Relaxed structures: Ga5AlN5As

In Ga5AlN5As, one Ga atom in 20 (site 1 of 5) was replaced by Zn or Cd. All runs used one cell of 48 atoms, in which the atoms and the lattice relaxed.

Ga5AlN5As (P3m1), relaxed in r2SCAN:
{"group": "P3m1", "cell": {"a": 3.282, "c": 16.512}, "sites": [["Al", "1c", "2/3", "1/3", 0.3001], ["As", "1b", "1/3", "2/3", 0.3799], ["Ga", "1b", "1/3", "2/3", 0.1486], ["Ga", "1b", "1/3", "2/3", 0.5288], ["Ga", "1b", "1/3", "2/3", 0.8386], ["Ga", "1c", "2/3", "1/3", 0.6838], ["Ga", "1c", "2/3", "1/3", 0.9935], ["N", "1b", "1/3", "2/3", 0.0306], ["N", "1b", "1/3", "2/3", 0.7199], ["N", "1c", "2/3", "1/3", 0.1867], ["N", "1c", "2/3", "1/3", 0.5644], ["N", "1c", "2/3", "1/3", 0.8752]]}

Ga5AlN5As (P3m1), relaxed in r2SCAN+D3(BJ)-ATM:
{"group": "P3m1", "cell": {"a": 3.273, "c": 16.472}, "sites": [["Al", "1c", "2/3", "1/3", 0.6999], ["As", "1a", 0, 0, 0.62], ["Ga", "1a", 0, 0, 0.1614], ["Ga", "1a", 0, 0, 0.4713], ["Ga", "1a", 0, 0, 0.8514], ["Ga", "1c", "2/3", "1/3", 0.0065], ["Ga", "1c", "2/3", "1/3", 0.3163], ["N", "1a", 0, 0, 0.2802], ["N", "1a", 0, 0, 0.9694], ["N", "1c", "2/3", "1/3", 0.1248], ["N", "1c", "2/3", "1/3", 0.4357], ["N", "1c", "2/3", "1/3", 0.8133]]}

Zn substituting for Ga (site 1 of 5) in Ga5AlN5As (P3m1), 1 in 20, relaxed in r2SCAN:
{"group": "P3m1", "cell": {"a": 6.563, "c": 16.481}, "sites": [["Al", "1a", 0, 0, 0.3005], ["Al", "3d", 0.5007, 0.0014, 0.3005], ["As", "1c", "2/3", "1/3", 0.3816], ["As", "3d", 0.1668, 0.3335, 0.3801], ["Ga", "1a", 0, 0, 0.6857], ["Ga", "1a", 0, 0, 0.9922], ["Ga", "1c", "2/3", "1/3", 0.1469], ["Ga", "1c", "2/3", "1/3", 0.5334], ["Ga", "3d", 0.0004, 0.5002, 0.9909], ["Ga", "3d", 0.1666, 0.3332, 0.1475], ["Ga", "3d", 0.1668, 0.3336, 0.5304], ["Ga", "3d", 0.1686, 0.3372, 0.8396], ["Ga", "3d", 0.5008, 0.0017, 0.6855], ["N", "1a", 0, 0, 0.1878], ["N", "1a", 0, 0, 0.5639], ["N", "1a", 0, 0, 0.8744], ["N", "1c", "2/3", "1/3", 0.0306], ["N", "1c", "2/3", "1/3", 0.7127], ["N", "3d", 0.002, 0.501, 0.5633], ["N", "3d", 0.009, 0.5045, 0.8751], ["N", "3d", 0.1663, 0.3326, 0.0313], ["N", "3d", 0.1667, 0.3334, 0.7188], ["N", "3d", 0.5002, 0.0003, 0.1876], ["Zn", "1c", "2/3", "1/3", 0.8381]]}

Zn substituting for Ga (site 1 of 5) in Ga5AlN5As (P3m1), 1 in 20, relaxed in PBEsol:
{"group": "P3m1", "cell": {"a": 6.532, "c": 16.624}, "sites": [["Al", "1a", 0, 0, 0.2975], ["Al", "3d", 0.501, 0.0021, 0.2974], ["As", "1c", "2/3", "1/3", 0.3832], ["As", "3d", 0.1669, 0.3338, 0.3815], ["Ga", "1a", 0, 0, 0.6871], ["Ga", "1a", 0, 0, 0.9915], ["Ga", "1c", "2/3", "1/3", 0.1452], ["Ga", "1c", "2/3", "1/3", 0.5363], ["Ga", "3d", 0.0002, 0.5001, 0.9901], ["Ga", "3d", 0.1666, 0.3333, 0.1458], ["Ga", "3d", 0.1667, 0.3335, 0.5329], ["Ga", "3d", 0.1685, 0.337, 0.84], ["Ga", "3d", 0.5006, 0.0013, 0.6869], ["N", "1a", 0, 0, 0.1858], ["N", "1a", 0, 0, 0.5655], ["N", "1a", 0, 0, 0.8745], ["N", "1c", "2/3", "1/3", 0.0297], ["N", "1c", "2/3", "1/3", 0.7139], ["N", "3d", 0.0022, 0.5011, 0.5649], ["N", "3d", 0.0076, 0.5038, 0.8751], ["N", "3d", 0.1663, 0.3327, 0.0303], ["N", "3d", 0.1667, 0.3334, 0.72], ["N", "3d", 0.5001, 0.0002, 0.1856], ["Zn", "1c", "2/3", "1/3", 0.8382]]}

Zn substituting for Ga (site 1 of 5) in Ga5AlN5As (P3m1), 1 in 20, relaxed in r2SCAN+D3(BJ)-ATM:
{"group": "P3m1", "cell": {"a": 6.546, "c": 16.442}, "sites": [["Al", "1a", 0, 0, 0.3006], ["Al", "3d", 0.5008, 0.0016, 0.3006], ["As", "1c", "2/3", "1/3", 0.3818], ["As", "3d", 0.1668, 0.3336, 0.3803], ["Ga", "1a", 0, 0, 0.6856], ["Ga", "1a", 0, 0, 0.9922], ["Ga", "1c", "2/3", "1/3", 0.1469], ["Ga", "1c", "2/3", "1/3", 0.5334], ["Ga", "3d", 0.0004, 0.5002, 0.9909], ["Ga", "3d", 0.1666, 0.3332, 0.1476], ["Ga", "3d", 0.1668, 0.3336, 0.5303], ["Ga", "3d", 0.1686, 0.3371, 0.8395], ["Ga", "3d", 0.5008, 0.0016, 0.6854], ["N", "1a", 0, 0, 0.1878], ["N", "1a", 0, 0, 0.5638], ["N", "1a", 0, 0, 0.8744], ["N", "1c", "2/3", "1/3", 0.0306], ["N", "1c", "2/3", "1/3", 0.7127], ["N", "3d", 0.002, 0.501, 0.5632], ["N", "3d", 0.0089, 0.5044, 0.8751], ["N", "3d", 0.1663, 0.3326, 0.0313], ["N", "3d", 0.1667, 0.3334, 0.7187], ["N", "3d", 0.5002, 0.0003, 0.1877], ["Zn", "1c", "2/3", "1/3", 0.838]]}

Cd substituting for Ga (site 1 of 5) in Ga5AlN5As (P3m1), 1 in 20, relaxed in r2SCAN:
{"group": "P3m1", "cell": {"a": 6.595, "c": 16.534}, "sites": [["Al", "1a", 0, 0, 0.301], ["Al", "3d", 0.5024, 0.0049, 0.3008], ["As", "1c", "2/3", "1/3", 0.3836], ["As", "3d", 0.1673, 0.3345, 0.3789], ["Cd", "1c", "2/3", "1/3", 0.8355], ["Ga", "1a", 0, 0, 0.6849], ["Ga", "1a", 0, 0, 0.9933], ["Ga", "1c", "2/3", "1/3", 0.147], ["Ga", "1c", "2/3", "1/3", 0.5386], ["Ga", "3d", 0.0034, 0.5017, 0.9932], ["Ga", "3d", 0.0035, 0.5018, 0.6826], ["Ga", "3d", 0.1663, 0.3326, 0.149], ["Ga", "3d", 0.1666, 0.3332, 0.528], ["Ga", "3d", 0.1691, 0.3382, 0.8403], ["N", "1a", 0, 0, 0.1887], ["N", "1a", 0, 0, 0.5631], ["N", "1a", 0, 0, 0.8751], ["N", "1c", "2/3", "1/3", 0.0308], ["N", "1c", "2/3", "1/3", 0.6992], ["N", "3d", 0.0061, 0.5031, 0.5615], ["N", "3d", 0.0264, 0.5132, 0.8786], ["N", "3d", 0.1657, 0.3315, 0.0332], ["N", "3d", 0.1667, 0.3335, 0.7189], ["N", "3d", 0.5005, 0.0011, 0.1881]]}

Cd substituting for Ga (site 1 of 5) in Ga5AlN5As (P3m1), 1 in 20, relaxed in PBEsol:
{"group": "P3m1", "cell": {"a": 6.566, "c": 16.664}, "sites": [["Al", "1a", 0, 0, 0.2981], ["Al", "3d", 0.5038, 0.0076, 0.2979], ["As", "1c", "2/3", "1/3", 0.3858], ["As", "3d", 0.1677, 0.3355, 0.38], ["Cd", "1c", "2/3", "1/3", 0.8347], ["Ga", "1a", 0, 0, 0.6862], ["Ga", "1a", 0, 0, 0.9927], ["Ga", "1c", "2/3", "1/3", 0.1454], ["Ga", "1c", "2/3", "1/3", 0.5433], ["Ga", "3d", 0.0029, 0.5014, 0.9924], ["Ga", "3d", 0.0049, 0.5025, 0.6841], ["Ga", "3d", 0.1664, 0.3328, 0.1473], ["Ga", "3d", 0.1664, 0.3329, 0.5302], ["Ga", "3d", 0.1687, 0.3375, 0.8407], ["N", "1a", 0, 0, 0.1868], ["N", "1a", 0, 0, 0.5646], ["N", "1a", 0, 0, 0.8752], ["N", "1c", "2/3", "1/3", 0.03], ["N", "1c", "2/3", "1/3", 0.6993], ["N", "3d", 0.007, 0.5035, 0.5631], ["N", "3d", 0.0246, 0.5123, 0.8784], ["N", "3d", 0.1658, 0.3316, 0.0322], ["N", "3d", 0.1666, 0.3332, 0.7201], ["N", "3d", 0.5005, 0.0009, 0.1862]]}

Cd substituting for Ga (site 1 of 5) in Ga5AlN5As (P3m1), 1 in 20, relaxed in r2SCAN+D3(BJ)-ATM:
{"group": "P3m1", "cell": {"a": 6.578, "c": 16.496}, "sites": [["Al", "1a", 0, 0, 0.3009], ["Al", "3d", 0.5027, 0.0054, 0.3009], ["As", "1c", "2/3", "1/3", 0.3839], ["As", "3d", 0.1673, 0.3345, 0.3791], ["Cd", "1c", "2/3", "1/3", 0.8353], ["Ga", "1a", 0, 0, 0.6849], ["Ga", "1a", 0, 0, 0.9934], ["Ga", "1c", "2/3", "1/3", 0.1471], ["Ga", "1c", "2/3", "1/3", 0.5386], ["Ga", "3d", 0.0033, 0.5017, 0.9932], ["Ga", "3d", 0.0037, 0.5018, 0.6826], ["Ga", "3d", 0.1663, 0.3327, 0.149], ["Ga", "3d", 0.1666, 0.3332, 0.5279], ["Ga", "3d", 0.169, 0.338, 0.8402], ["N", "1a", 0, 0, 0.1886], ["N", "1a", 0, 0, 0.563], ["N", "1a", 0, 0, 0.8751], ["N", "1c", "2/3", "1/3", 0.0308], ["N", "1c", "2/3", "1/3", 0.6991], ["N", "3d", 0.0062, 0.5031, 0.5614], ["N", "3d", 0.0263, 0.5132, 0.8786], ["N", "3d", 0.1657, 0.3315, 0.0332], ["N", "3d", 0.1667, 0.3334, 0.7189], ["N", "3d", 0.5006, 0.0011, 0.1882]]}
